Relaxed structures: Mg2PtPd

In Mg2PtPd, every Pt atom was replaced by Li or Zn. Each began in the structure of Mg2PtPd, and the atoms and the lattice relaxed within its symmetry.

Mg2PtPd (Fm-3m), unstable to distortion according to a learned potential, relaxed in PBE (VASP):
{"group": "Fm-3m", "cell": {"a": 6.349}, "sites": [["Mg", "8c", 0.25, 0.25, 0.25], ["Pd", "4b", 0, 0, 0.5], ["Pt", "4a", 0, 0, 0]]}

Mg2PtPd (Fm-3m), unstable to distortion according to a learned potential, relaxed in WC (GPAW):
{"group": "Fm-3m", "cell": {"a": 6.287}, "sites": [["Mg", "8c", 0.25, 0.25, 0.25], ["Pd", "4b", 0, 0, 0.5], ["Pt", "4a", 0, 0, 0]]}

Mg2LiPd (Fm-3m), relaxed in PBE (VASP):
{"group": "Fm-3m", "cell": {"a": 6.487}, "sites": [["Li", "4a", 0, 0, 0], ["Mg", "8c", 0.25, 0.25, 0.25], ["Pd", "4b", 0, 0, 0.5]]}

Mg2ZnPd (Fm-3m), relaxed in PBE (VASP):
{"group": "Fm-3m", "cell": {"a": 6.459}, "sites": [["Mg", "8c", 0.25, 0.25, 0.25], ["Pd", "4b", 0, 0, 0.5], ["Zn", "4a", 0, 0, 0]]}

Mg2ZnPd (Fm-3m), relaxed in WC (GPAW):
{"group": "Fm-3m", "cell": {"a": 6.384}, "sites": [["Mg", "8c", 0.25, 0.25, 0.25], ["Pd", "4b", 0, 0, 0.5], ["Zn", "4a", 0, 0, 0]]}

Mg2LiPd (Fm-3m), held on the lattice of Mg2PtPd, relaxed in PBE (VASP):
{"group": "Fm-3m", "cell": {"a": 6.349}, "sites": [["Li", "4a", 0, 0, 0], ["Mg", "8c", 0.25, 0.25, 0.25], ["Pd", "4b", 0, 0, 0.5]]}

Mg2LiPd (Fm-3m), held on the lattice of Mg2PtPd, relaxed in WC (GPAW):
{"group": "Fm-3m", "cell": {"a": 6.287}, "sites": [["Li", "4a", 0, 0, 0], ["Mg", "8c", 0.25, 0.25, 0.25], ["Pd", "4b", 0, 0, 0.5]]}
